Computed properties of CrSi4NbN6 (P-3m1)

This crystal was modelled from CrTi4NbN6 (P-3m1; itself made from TiN by substitution) by replacing Ti by Si.

PBEsol: plane-wave DFT (GPAW), gave the structure
HSEsol: hybrid DFT (VASP), at the PBEsol geometry
PET-OMat-S: machine-learned potential, relaxed for itself
LAK: meta-GGA DFT (VASP), at the PBEsol geometry

Computing times, on virtual CPUs of a shared Intel Xeon server
Method | k-points | One run
PBEsol (GPAW) | 14×14×3 | 2.9 min on 8 CPUs
LAK (VASP) | 14×14×3 | not given
HSEsol (VASP) | 8×8×2 | not given
PET-OMat-S | n/a | under 1 s on 1 CPU
One run is the wall time to compute the 12-atom cell from scratch, at fixed geometry with those k-points, plus any analysis of its bands, orbitals and charges, which differs between methods.

A machine-learned potential finds that this structure, once disturbed, distorts and gains at least 333 meV per atom. The density of states is a broadened average over interpolated bands, and can be 20% or more from the value at the Fermi level itself. The spins were started parallel, and another order may lie lower.

The crystal is trigonal (P-3m1). Its primitive cell in POSCAR format:
CrSi4NbN6
1.0
0 2.4266 1.401
0 -2.4266 1.401
15.849 0 0
N Si Cr Nb
6 4 1 1
Direct
0.6667 0.3333 0.1069
0.3333 0.6667 0.8931
0 0 0.7612
0.6667 0.3333 0.6228
0.3333 0.6667 0.3772
0 0 0.2388
0.3333 0.6667 0.1678
0.6667 0.3333 0.8322
0.3333 0.6667 0.6712
0.6667 0.3333 0.3288
0 0 0.5
0 0 0

At 0 K, PET-OMat-S finds it unstable, with imaginary vibration at the zone centre (down to 162i cm⁻¹).

Formation energy (eV/atom): PET-OMat-S gives −0.324
Spin moment per atom (μB): PBEsol gives 0.27, HSEsol gives 0.39, LAK gives 0.38
Volume per atom (Å³): PBEsol gives 8.98, PET-OMat-S gives 9.18
Density of states within 0.4 eV of E_F (states/eV per atom): PBEsol gives 0.34, LAK gives 0.22

It has no band gap in PBEsol, and the states at the Fermi level are mainly Cr d and Nb d.